Relaxed structures: YCrO4F

In YCrO4F, one O atom in 16 (site 1 of 3) was replaced by N, S or Br. All runs used one cell of 28 atoms, in which the atoms and the lattice relaxed.

YCrO4F (C2/m), relaxed in HSE06:
{"group": "C2/m", "cell": {"a": 9.212, "b": 7.148, "c": 6.629, "beta": 106.63}, "sites": [["Cr", "4i", 0.1504, 0.5, 0.2766], ["F", "4i", 0.0135, 0, 0.8211], ["O", "4i", 0.0284, 0.5, 0.7577], ["O", "4i", 0.2371, 0.5, 0.5213], ["O", "8j", 0.1997, 0.3193, 0.155], ["Y", "4i", 0.2045, 0, 0.1052]]}

YCrO4F (C2/m), relaxed in PBEsol:
{"group": "C2/m", "cell": {"a": 9.187, "b": 7.14, "c": 6.59, "beta": 106.74}, "sites": [["Cr", "4i", 0.1504, 0.5, 0.2771], ["F", "4i", 0.0123, 0, 0.8184], ["O", "4i", 0.0313, 0.5, 0.7591], ["O", "4i", 0.2383, 0.5, 0.5267], ["O", "8j", 0.2007, 0.3177, 0.1541], ["Y", "4i", 0.2042, 0, 0.1022]]}

YCrO4F (C2/m), relaxed in r2SCAN:
{"group": "C2/m", "cell": {"a": 9.203, "b": 7.156, "c": 6.625, "beta": 106.63}, "sites": [["Cr", "4i", 0.1501, 0.5, 0.2775], ["F", "4i", 0.0142, 0, 0.8197], ["O", "4i", 0.0303, 0.5, 0.7537], ["O", "4i", 0.2407, 0.5, 0.524], ["O", "8j", 0.1983, 0.3185, 0.153], ["Y", "4i", 0.2046, 0, 0.1053]]}

YCrO4F (C2/m), relaxed in r2SCAN+rVV10:
{"group": "C2/m", "cell": {"a": 9.156, "b": 7.131, "c": 6.594, "beta": 106.5}, "sites": [["Cr", "4i", 0.1499, 0.5, 0.2784], ["F", "4i", 0.015, 0, 0.8183], ["O", "4i", 0.0308, 0.5, 0.7485], ["O", "4i", 0.2436, 0.5, 0.5245], ["O", "8j", 0.1967, 0.3183, 0.1514], ["Y", "4i", 0.2046, 0, 0.1052]]}

YCrO4F (C2/m), relaxed in HISS:
{"group": "C2/m", "cell": {"a": 9.188, "b": 7.116, "c": 6.597, "beta": 106.56}, "sites": [["Cr", "4i", 0.1498, 0.5, 0.2766], ["F", "4i", 0.0134, 0, 0.8203], ["O", "4i", 0.028, 0.5, 0.7577], ["O", "4i", 0.2359, 0.5, 0.5202], ["O", "8j", 0.1991, 0.3199, 0.1549], ["Y", "4i", 0.205, 0, 0.1054]]}

N substituting for O (site 1 of 3) in YCrO4F (C2/m), 1 in 16, spin-polarized, relaxed in HSE06:
28
Lattice="0 -7.1373 0 2.7294 3.5687 6.3782 -9.2619 0 -0.0174" pbc="T T T"
Y -7.572 0 0.585
Y -2.927 -3.569 0.652
O -3.108 -5.849 1.011
O -7.697 -4.858 0.954
O -7.697 -2.279 0.954
O -3.108 -1.288 1.011
F -5.078 -3.569 1.134
F -0.447 0 1.135
O -0.704 -3.569 1.516
O -5.391 0 1.521
Cr -8.387 -3.569 1.734
Cr -3.808 0 1.768
O -3.069 -3.569 3.035
N -7.61 0 3.059
O 1.192 -3.569 3.307
O -3.5 0 3.331
Cr -2.754 -3.569 4.591
Cr 1.89 0 4.7
O -1.177 -3.569 4.834
O -5.771 0 4.809
F -6.098 -3.569 5.192
F -1.441 0 5.224
O -3.456 -2.279 5.356
O 1.132 -1.304 5.425
O 1.132 1.304 5.425
O -3.456 2.279 5.356
Y 1.02 -3.569 5.718
Y -3.565 0 5.714

N substituting for O (site 1 of 3) in YCrO4F (C2/m), 1 in 16, spin-polarized, relaxed in PBEsol:
28
Lattice="0 -7.1313 0 2.7311 3.5657 6.3293 -9.2261 0 -0.0349" pbc="T T T"
Y -2.91 -3.566 0.616
Y -7.55 0 0.558
O -7.658 -4.865 0.932
O -7.658 -2.266 0.932
O -3.096 -5.833 0.984
O -3.096 -1.298 0.984
F -5.048 -3.566 1.139
F -0.451 0 1.149
O -0.732 -3.566 1.493
O -5.409 0 1.508
Cr -8.361 -3.566 1.71
Cr -3.802 0 1.747
O -3.052 -3.566 2.967
N -7.541 0 2.979
O 1.183 -3.566 3.322
O -3.49 0 3.33
Cr -2.733 -3.566 4.545
Cr 1.915 0 4.641
O -1.138 -3.566 4.797
O -5.691 0 4.776
F -6.069 -3.566 5.12
F -1.427 0 5.155
O -3.44 -2.265 5.315
O -3.44 2.265 5.315
O 1.141 -1.312 5.369
O 1.141 1.312 5.369
Y 1.027 -3.566 5.682
Y -3.542 0 5.686

N substituting for O (site 1 of 3) in YCrO4F (C2/m), 1 in 16, spin-polarized, relaxed in r2SCAN:
28
Lattice="0 -7.148 0 2.7285 3.574 6.3728 -9.2464 0 -0.0227" pbc="T T T"
Y -7.563 0 0.586
Y -2.921 -3.574 0.652
O -7.693 -4.87 0.94
O -7.693 -2.278 0.94
O -3.112 -5.853 0.991
O -3.112 -1.295 0.991
F -5.078 -3.574 1.142
F -0.462 0 1.143
O -0.731 -3.574 1.541
O -5.409 0 1.543
Cr -8.378 -3.574 1.735
Cr -3.806 0 1.766
O -3.093 -3.574 3.012
N -7.615 0 3.027
O 1.215 -3.574 3.326
O -3.467 0 3.34
Cr -2.745 -3.574 4.579
Cr 1.904 0 4.683
O -1.148 -3.574 4.801
O -5.73 0 4.79
F -6.076 -3.574 5.174
F -1.424 0 5.21
O -3.439 -2.277 5.361
O 1.15 -1.308 5.427
O 1.15 1.308 5.427
O -3.439 2.277 5.361
Y 1.022 -3.574 5.707
Y -3.558 0 5.709

N substituting for O (site 1 of 3) in YCrO4F (C2/m), 1 in 16, spin-polarized, relaxed in r2SCAN+rVV10:
28
Lattice="0 -7.1225 0 2.7212 3.5613 6.3505 -9.2031 0 -0.0306" pbc="T T T"
Y -2.906 -3.561 0.645
Y -7.529 0 0.574
O -7.665 -4.855 0.924
O -7.665 -2.268 0.924
O -3.107 -5.83 0.975
O -3.107 -1.293 0.975
F -5.06 -3.561 1.143
F -0.468 0 1.148
O -0.739 -3.561 1.561
O -5.397 0 1.555
Cr -8.341 -3.561 1.728
Cr -3.791 0 1.761
O -3.098 -3.561 2.992
N -7.59 0 3.002
O 1.232 -3.561 3.32
O -3.43 0 3.328
Cr -2.726 -3.561 4.552
O -5.684 0 4.747
Cr 1.906 0 4.661
O -1.126 -3.561 4.753
F -6.037 -3.561 5.139
F -1.404 0 5.179
O -3.409 -2.266 5.344
O -3.409 2.266 5.344
O 1.159 -1.305 5.413
O 1.159 1.305 5.413
Y 1.02 -3.561 5.687
Y -3.535 0 5.687

S substituting for O (site 1 of 3) in YCrO4F (C2/m), 1 in 16, relaxed in HSE06:
28
Lattice="0 -7.13 0 2.6785 3.565 6.609 -9.1365 0 0.0032" pbc="T T T"
Y -7.421 0 0.496
Y -2.886 -3.565 0.779
O -7.572 -4.86 0.966
O -7.572 -2.27 0.966
F -0.445 0 1.004
O -3.087 -5.839 1.06
F -5.047 -3.565 1.149
O -3.087 -1.291 1.06
O -5.35 0 1.591
O -0.666 -3.565 1.66
Cr -8.213 -3.565 1.796
Cr -3.761 0 1.837
O -3.063 -3.565 3.18
S 0.99 0 3.236
O 1.29 -3.565 3.342
O -3.425 0 3.396
Cr -2.712 -3.565 4.727
O -1.125 -3.565 4.936
O -5.698 0 4.993
Cr 1.842 0 5.034
F -5.999 -3.565 5.334
O -3.391 -2.279 5.517
F -1.391 0 5.516
O -3.391 2.279 5.517
Y 1.001 -3.565 5.862
O 1.221 -1.299 5.856
Y -3.537 0 5.901
O 1.221 1.299 5.856

S substituting for O (site 1 of 3) in YCrO4F (C2/m), 1 in 16, relaxed in PBEsol:
28
Lattice="0 -7.1222 0 2.682 3.5611 6.5486 -9.116 0 -0.0098" pbc="T T T"
Y -7.415 0 0.469
Y -2.874 -3.561 0.749
O -3.079 -5.824 1.018
O -7.547 -4.866 0.953
O -7.547 -2.256 0.953
O -3.079 -1.298 1.018
F -0.454 0 1.015
F -5.031 -3.561 1.145
O -0.689 -3.561 1.646
O -5.364 0 1.573
Cr -8.197 -3.561 1.785
Cr -3.755 0 1.812
O -3.069 -3.561 3.1
S 1.008 0 3.177
O 1.276 -3.561 3.37
O -3.397 0 3.388
Cr -2.706 -3.561 4.667
O -1.102 -3.561 4.874
O -5.632 0 4.936
Cr 1.868 0 4.989
F -5.985 -3.561 5.259
F -1.371 0 5.433
O -3.39 -2.264 5.465
O -3.39 2.264 5.465
Y 0.995 -3.561 5.815
O 1.238 -1.309 5.814
Y -3.511 0 5.849
O 1.238 1.309 5.814

S substituting for O (site 1 of 3) in YCrO4F (C2/m), 1 in 16, relaxed in r2SCAN:
28
Lattice="0 -7.1404 0 2.6823 3.5702 6.5871 -9.1201 0 -0.0087" pbc="T T T"
Y -7.417 0 0.499
Y -2.879 -3.57 0.779
O -7.574 -4.871 0.949
O -7.574 -2.27 0.949
O -3.097 -5.844 1.022
O -3.097 -1.296 1.022
F -0.47 0 0.996
F -5.052 -3.57 1.145
O -5.365 0 1.619
O -0.692 -3.57 1.697
Cr -8.204 -3.57 1.797
Cr -3.754 0 1.827
O -3.102 -3.57 3.142
S 0.949 0 3.224
O 1.313 -3.57 3.368
O -3.368 0 3.394
Cr -2.706 -3.57 4.696
O -1.1 -3.57 4.868
O -5.644 0 4.921
Cr 1.864 0 5.012
F -5.959 -3.57 5.293
O -3.37 -2.277 5.509
F -1.359 0 5.482
O -3.37 2.277 5.509
Y 1.007 -3.57 5.81
O 1.263 -1.305 5.858
Y -3.515 0 5.861
O 1.263 1.305 5.858

S substituting for O (site 1 of 3) in YCrO4F (C2/m), 1 in 16, relaxed in r2SCAN+rVV10:
28
Lattice="0 -7.1146 0 2.6744 3.5573 6.5555 -9.059 0 -0.0226" pbc="T T T"
Y -7.369 0 0.498
Y -2.856 -3.557 0.772
O -7.537 -4.854 0.924
O -7.537 -2.26 0.924
O -3.092 -5.822 0.988
O -3.092 -1.292 0.988
F -0.483 0 1
F -5.029 -3.557 1.141
O -5.343 0 1.649
O -0.702 -3.557 1.731
Cr -8.151 -3.557 1.784
Cr -3.728 0 1.814
O -3.118 -3.557 3.115
S 0.899 0 3.219
O 1.338 -3.557 3.36
O -3.296 0 3.369
Cr -2.682 -3.557 4.659
O -1.073 -3.557 4.791
O -5.579 0 4.829
Cr 1.872 0 4.978
F -5.896 -3.557 5.252
F -1.328 0 5.444
O -3.326 -2.266 5.487
O -3.326 2.266 5.487
Y 1.005 -3.557 5.775
O 1.294 -1.302 5.842
Y -3.483 0 5.821
O 1.294 1.302 5.842

S substituting for O (site 1 of 3) in YCrO4F (C2/m), 1 in 16, relaxed in HISS:
28
Lattice="0 -7.0983 0 2.6759 3.5491 6.5763 -9.1119 0 -0.0031" pbc="T T T"
Y -7.399 0 0.491
Y -2.872 -3.549 0.775
O -3.082 -5.819 1.049
O -7.556 -4.834 0.957
O -7.556 -2.265 0.957
O -3.082 -1.279 1.049
F -0.442 0 1.009
F -5.034 -3.549 1.142
O -5.329 0 1.58
O -0.657 -3.549 1.657
Cr -8.193 -3.549 1.785
Cr -3.753 0 1.824
O -3.046 -3.549 3.165
S 0.986 0 3.23
O 1.283 -3.549 3.322
O -3.418 0 3.369
Cr -2.698 -3.549 4.698
O -1.125 -3.549 4.906
O -5.685 0 4.953
Cr 1.844 0 5.006
F -5.98 -3.549 5.301
O -3.374 -2.273 5.484
F -1.38 0 5.481
O -3.374 2.273 5.484
Y 0.995 -3.549 5.836
O 1.231 -1.289 5.83
O 1.231 1.289 5.83
Y -3.528 0 5.862

Br substituting for O (site 1 of 3) in YCrO4F (C2/m), 1 in 16, spin-polarized, relaxed in HSE06:
28
Lattice="-0.0757 -7.1316 0.0313 2.7232 3.5651 6.6558 -9.144 -0.0972 -0.0025" pbc="T T T"
Y -7.404 -0.076 0.472
Y -2.966 -3.728 0.863
F -0.437 -0.068 0.86
O -3.117 -6.052 1.008
O -7.682 -4.947 0.955
O -7.56 -2.362 0.95
F -5.127 -3.835 1.167
O -3.289 -1.515 1.353
O -0.688 -3.46 1.684
O -5.408 0.018 1.653
Cr -8.244 -3.629 1.791
Cr -3.811 -0.086 1.9
O -3.076 -3.778 3.259
O 1.298 -3.547 3.343
Br 0.698 -0.088 3.252
O -3.463 0.072 3.455
Cr -2.705 -3.678 4.799
O -1.116 -3.669 4.982
O -5.675 -0.067 5.039
Cr 1.884 0.166 5.183
F -5.941 -3.537 5.321
O -3.37 -2.355 5.531
F -1.377 -0.026 5.615
O -3.309 2.209 5.63
Y 1.05 -3.374 5.766
Y -3.52 -0.078 5.934
O 1.166 1.444 5.897
O 1.209 -1.182 5.995

Br substituting for O (site 1 of 3) in YCrO4F (C2/m), 1 in 16, spin-polarized, relaxed in PBEsol:
28
Lattice="-0.0773 -7.1173 0.0056 2.7215 3.5826 6.6041 -9.1125 -0.0994 -0.0121" pbc="T T T"
Y -7.381 -0.077 0.446
Y -2.945 -3.694 0.813
O -3.095 -6.01 0.944
O -7.651 -4.951 0.908
O -7.523 -2.346 0.933
F -0.439 -0.109 0.879
F -5.102 -3.813 1.153
O -3.277 -1.503 1.316
O -5.413 0.05 1.634
O -0.714 -3.451 1.652
Cr -8.219 -3.627 1.763
Cr -3.798 -0.06 1.876
O -3.078 -3.77 3.162
Br 0.717 -0.126 3.213
O 1.285 -3.558 3.348
O -3.435 0.097 3.45
Cr -2.697 -3.654 4.721
O -1.089 -3.632 4.904
O -5.618 0.011 4.98
Cr 1.889 0.193 5.128
F -5.926 -3.504 5.237
O -3.378 -2.322 5.458
F -1.36 -0.029 5.524
O -3.291 2.21 5.593
Y 1.038 -3.36 5.716
O 1.258 -1.171 5.947
Y -3.499 -0.064 5.883
O 1.127 1.458 5.866

Br substituting for O (site 1 of 3) in YCrO4F (C2/m), 1 in 16, spin-polarized, relaxed in r2SCAN:
28
Lattice="-0.0781 -7.1313 -0.0008 2.7236 3.5958 6.6542 -9.1202 -0.1005 -0.0115" pbc="T T T"
Y -7.391 -0.081 0.47
Y -2.946 -3.703 0.835
O -3.117 -6.027 0.943
O -7.682 -4.956 0.904
O -7.545 -2.36 0.937
F -0.454 -0.106 0.863
F -5.119 -3.828 1.15
O -3.292 -1.5 1.324
O -0.713 -3.451 1.704
O -5.418 0.053 1.677
Cr -8.227 -3.639 1.775
Cr -3.801 -0.059 1.894
O -3.11 -3.776 3.205
Br 0.675 -0.111 3.248
O -7.798 -3.678 3.334
O -3.409 0.099 3.458
Cr -2.7 -3.658 4.751
O -1.091 -3.639 4.903
O -5.628 0.008 4.991
Cr 1.89 0.204 5.156
F -5.911 -3.508 5.276
O -3.362 -2.327 5.498
F -1.35 -0.02 5.58
O -3.277 2.225 5.645
Y 1.044 -3.351 5.727
Y -3.501 -0.059 5.907
O 1.144 1.468 5.906
O 1.271 -1.158 5.997

Br substituting for O (site 1 of 3) in YCrO4F (C2/m), 1 in 16, spin-polarized, relaxed in r2SCAN+rVV10:
28
Lattice="-0.0883 -7.0976 -0.035 2.7179 3.6147 6.6373 -9.0557 -0.1139 -0.0232" pbc="T T T"
Y -7.339 -0.097 0.466
O -7.657 -4.95 0.848
Y -2.923 -3.68 0.809
O -3.11 -5.995 0.872
O -7.497 -2.362 0.914
F -0.466 -0.14 0.858
F -5.096 -3.817 1.131
O -3.29 -1.491 1.311
Cr -8.176 -3.642 1.748
O -0.726 -3.422 1.722
O -5.393 0.078 1.701
Cr -3.774 -0.046 1.884
O -3.129 -3.765 3.161
Br 0.644 -0.134 3.239
O -7.712 -3.707 3.295
O -3.344 0.122 3.436
Cr -2.679 -3.621 4.693
O -1.069 -3.582 4.804
O -5.569 0.089 4.92
Cr 1.885 0.256 5.116
F -5.853 -3.465 5.214
O -3.338 -2.292 5.444
F -1.322 -0.019 5.539
Y 1.038 -3.289 5.67
O -3.21 2.233 5.65
Y -3.469 -0.041 5.869
O 1.116 1.5 5.878
O 1.323 -1.108 5.986

Br substituting for O (site 1 of 3) in YCrO4F (C2/m), 1 in 16, spin-polarized, relaxed in HISS:
28
Lattice="-0.0741 -7.0988 0.0215 2.7251 3.5571 6.6309 -9.1216 -0.095 -0.0155" pbc="T T T"
Y -7.388 -0.073 0.462
Y -2.947 -3.701 0.846
O -7.659 -4.916 0.932
O -7.549 -2.351 0.938
F -0.44 -0.067 0.871
O -3.114 -6.017 0.98
F -5.11 -3.8 1.153
O -3.278 -1.491 1.332
O -5.387 0.022 1.637
O -0.677 -3.451 1.674
Cr -8.224 -3.612 1.77
Cr -3.803 -0.077 1.881
O -3.057 -3.75 3.234
Br 0.713 -0.077 3.242
O 1.29 -3.536 3.321
O -3.451 0.08 3.42
Cr -2.692 -3.655 4.761
O -1.116 -3.645 4.947
O -5.651 -0.044 5.002
Cr 1.897 0.173 5.163
F -5.928 -3.526 5.283
O -3.356 -2.344 5.491
F -1.359 -0.029 5.576
O -3.292 2.208 5.595
Y 1.039 -3.36 5.748
Y -3.504 -0.072 5.896
O 1.171 1.432 5.884
O 1.233 -1.17 5.965
